Relaxed structures: Nb2W2CN2

The C and N atoms of Nb2W2CN2 were arranged in different patterns on the sites that they share. All patterns used one cell of 14 atoms with 6 of these sites, and the atoms and the lattice relaxed.

Nb2W2CN2 (C2), Imm2 order, relaxed in r2SCAN:
{"group": "C2", "cell": {"a": 6.117, "b": 8.665, "c": 4.305, "beta": 134.73}, "sites": [["C", "2b", 0, 0.765, 0.5], ["N", "2a", 0, 0.9887, 0], ["N", "2b", 0, 0.2587, 0.5], ["Nb", "2a", 0, 0.2458, 0], ["Nb", "2b", 0, 0.5108, 0.5], ["W", "2a", 0, 0.7229, 0], ["W", "2b", 0, 0.008, 0.5]]}

Nb2W2CN2 (C2), Imm2 order, relaxed in PBEsol:
{"group": "C2", "cell": {"a": 6.088, "b": 8.588, "c": 4.289, "beta": 134.77}, "sites": [["C", "2b", 0, 0.7629, 0.5], ["N", "2a", 0, 0.9896, 0], ["N", "2b", 0, 0.257, 0.5], ["Nb", "2a", 0, 0.2459, 0], ["Nb", "2b", 0, 0.5093, 0.5], ["W", "2a", 0, 0.7282, 0], ["W", "2b", 0, 0.0071, 0.5]]}

Nb2W2CN2 (C2), C2 order, relaxed in PBEsol:
{"group": "C2", "cell": {"a": 6.102, "b": 8.597, "c": 6.084, "beta": 90.32}, "sites": [["C", "2a", 0, 0.4867, 0], ["C", "2b", 0, 0.4932, 0.5], ["N", "2a", 0, 0.9915, 0], ["N", "2b", 0, 0.9866, 0.5], ["N", "4c", 0.2487, 0.7617, 0.7493], ["Nb", "2a", 0, 0.7425, 0], ["Nb", "2b", 0, 0.2404, 0.5], ["Nb", "4c", 0.2467, 0.5055, 0.7511], ["W", "2a", 0, 0.2394, 0], ["W", "2b", 0, 0.7414, 0.5], ["W", "4c", 0.2351, 0.5219, 0.249]]}

Nb2W2CN2 (P1), relaxed in PBEsol:
14
Lattice="-2.169 2.1531 4.2785 2.161 -2.1517 4.2739 4.3264 4.3013 -0.0034" pbc="T T T"
C 4.323 4.292 0.08
Nb 2.142 2.167 2.163
W -0.008 0.075 2.284
W 2.161 -0.046 4.208
Nb 4.303 2.146 4.177
Nb 0.012 2.154 4.229
W 2.151 4.334 4.2
N 2.161 2.153 4.383
C 2.157 0.012 6.322
N 4.312 2.16 6.341
N 2.161 4.282 6.295
Nb 0.017 -0.004 6.442
N 0.003 2.156 6.376
W 2.165 2.089 6.62
